Computed properties of Cr4Zn2CS (P-3m1)

Cr4Zn2CS was built from Cr4Zn2CN (P-3m1) by replacing N by S.

Method
We optimised the atoms and lattice with plane-wave PBEsol in our DFT code, keeping the symmetry. We then ran LDA (VASP) on the result. For comparison we relaxed it with r2SCAN (our DFT code).

Computing times, on virtual CPUs of a shared AMD EPYC server
Method | k-points | One run
PBEsol (our DFT code) | 15×15×3 | 76 s on 1 CPU
LDA (VASP) | 15×15×3 | not given
r2SCAN (our DFT code) | 15×15×3 | 85 s on 1 CPU
MVS (VASP) | 15×15×3 | not given
HSE06 (our DFT code) | 12×12×3 | 1.8 min on 12 CPUs
PBEsol+DMFT (w2dynamics) | 18×18×4 | not given
One run is the wall time to compute the 8-atom cell from scratch, at fixed geometry with those k-points, plus any analysis of its bands, orbitals and charges, which differs between methods. DMFT's k-points and times are for primitive cells, which can have fewer atoms, and one run covers its bands and all the iterations of its loop.

The formation energy's elemental references include diamond-cubic C and the S8 molecule. The density of states is a broadened average over interpolated bands, and can be 20% or more from the value at the Fermi level itself. Bulk Cr4Zn2CS was computed with parallel spins. At its relaxed geometry under PBEsol, one antiparallel start ends about 15 meV per magnetic atom lower, so the moment, gap and stability given are not the ground state's.

Properties
Property | Method and value
Formation energy (eV/atom) | PBEsol gives −0.012
Spin moment per atom (μB) | PBEsol gives 0.29, r2SCAN gives 1.12, LDA gives 0.23
Volume per atom (Å³) | PBEsol gives 11.55
Bulk modulus (GPa) | PBEsol gives 171
Density of states at E_F (states/eV per atom) | PBEsol gives 0.88, r2SCAN gives 0.55, LDA gives 1.02
Shear modulus (GPa) | PBEsol gives 104
Debye temperature from elasticity (K) | PBEsol gives 567
Highest phonon at Γ (cm⁻¹) | PBEsol gives 743

It has no band gap in PBEsol, and the states at the Fermi level are mainly Cr d. Dynamical mean-field theory (PBEsol+DMFT in w2dynamics; U = 5.7 eV and J = 0.7 eV on Cr d; a static U of 3 eV on S p) describes the paramagnet at 600 K. Such results depend on U and J, and some true Mott insulators stay metals. The paramagnet is a metal whose quasiparticles are damped, so its mass enhancement is rough. It has a mass enhancement of 3.1 and unscreened d moments of up to 1.9 μB.

Stability
At 0 K, PBEsol finds no imaginary vibration at the zone centre.

Structure
{"space_group": "P-3m1 (No. 164)", "abc_angstrom": [2.778, 2.778, 13.818], "angles": [90, 90, 120], "sites": [["C", "1a", 0, 0, 0], ["S", "1b", 0, 0, 0.5], ["Cr", "2d", 0.3333, 0.6667, 0.0766], ["Cr", "2d", 0.3333, 0.6667, 0.3807], ["Zn", "2d", 0.6667, 0.3333, 0.23]]}